Relaxed structures: MgGeSn2N4

In MgGeSn2N4, every Sn atom was replaced by Si or Pb. Each began in the structure of MgGeSn2N4, and the atoms and the lattice relaxed within its symmetry.

MgGeSi2N4 (I-4), unstable to distortion according to a learned potential, relaxed in LDA (VASP):
{"group": "I-4", "cell": {"a": 4.789, "c": 7.789}, "sites": [["Ge", "2a", 0, 0, 0], ["Mg", "2c", 0, 0.5, 0.25], ["N", "8g", 0.168, 0.7625, 0.633], ["Si", "2b", 0, 0, 0.5], ["Si", "2d", 0, 0.5, 0.75]]}

MgGePb2N4 (I-4), held on the lattice of MgGeSn2N4, relaxed in LDA (VASP):
{"group": "I-4", "cell": {"a": 5.009, "c": 8.926}, "sites": [["Ge", "2a", 0, 0, 0], ["Mg", "2c", 0, 0.5, 0.25], ["N", "8g", 0.1939, 0.7861, 0.1277], ["Pb", "2b", 0, 0, 0.5], ["Pb", "2d", 0, 0.5, 0.75]]}
